Relaxed structures: LaCrO3

Biaxial strain was applied to LaCrO3 in the (10-10) plane. Positive strain is tensile. The atoms and the rest of the lattice relaxed, so that the only stress is the imposed one.

LaCrO3 (R-3c), spin-polarized, relaxed in PBEsol (VASP):
{"group": "R-3c", "cell": {"a": 5.478, "c": 13.12}, "sites": [["Cr", "6b", 0, 0, 0], ["La", "6a", 0, 0, 0.25], ["O", "18e", 0, 0.4411, 0.75]]}

LaCrO3 (R-3c), -3% biaxial strain in the (10-10) plane, spin-polarized, relaxed in PBEsol (VASP):
{"group": "C2/c", "cell": {"a": 9.076, "b": 5.314, "c": 5.35, "beta": 121.64}, "sites": [["Cr", "4d", 0.25, 0.25, 0.5], ["La", "4e", 0, 0.2471, 0.75], ["O", "4e", 0, 0.2962, 0.25], ["O", "8f", 0.2261, 0.0409, 0.1872]]}

LaCrO3 (R-3c), -1.5% biaxial strain in the (10-10) plane, spin-polarized, relaxed in PBEsol (VASP):
{"group": "C2/c", "cell": {"a": 9.191, "b": 5.396, "c": 5.37, "beta": 122.94}, "sites": [["Cr", "4d", 0.25, 0.25, 0.5], ["La", "4e", 0, 0.2493, 0.75], ["O", "4e", 0, 0.3008, 0.25], ["O", "8f", 0.2246, 0.037, 0.1885]]}

LaCrO3 (R-3c), +1.5% biaxial strain in the (10-10) plane, spin-polarized, relaxed in PBEsol (VASP):
{"group": "C2/c", "cell": {"a": 9.273, "b": 5.56, "c": 5.387, "beta": 124.52}, "sites": [["Cr", "4d", 0.25, 0.25, 0.5], ["La", "4e", 0, 0.247, 0.75], ["O", "4e", 0, 0.3202, 0.25], ["O", "8f", 0.213, 0.0142, 0.1989]]}

LaCrO3 (R-3c), +3% biaxial strain in the (10-10) plane, spin-polarized, relaxed in PBEsol (VASP):
{"group": "C2/c", "cell": {"a": 9.159, "b": 5.642, "c": 5.399, "beta": 123.47}, "sites": [["Cr", "4d", 0.25, 0.25, 0.5], ["La", "4e", 0, 0.2499, 0.75], ["O", "4e", 0, 0.3194, 0.25], ["O", "8f", 0.215, 0.0261, 0.1889]]}

LaCrO3 (R-3c), +3% biaxial strain in the (10-10) plane, other dimensions held, spin-polarized, relaxed in PBEsol (VASP):
{"group": "C2/c", "cell": {"a": 9.488, "b": 5.642, "c": 5.504, "beta": 125.08}, "sites": [["Cr", "4d", 0.25, 0.25, 0.5], ["La", "4e", 0, 0.243, 0.75], ["O", "4e", 0, 0.327, 0.25], ["O", "8f", 0.2078, 0.0048, 0.2031]]}
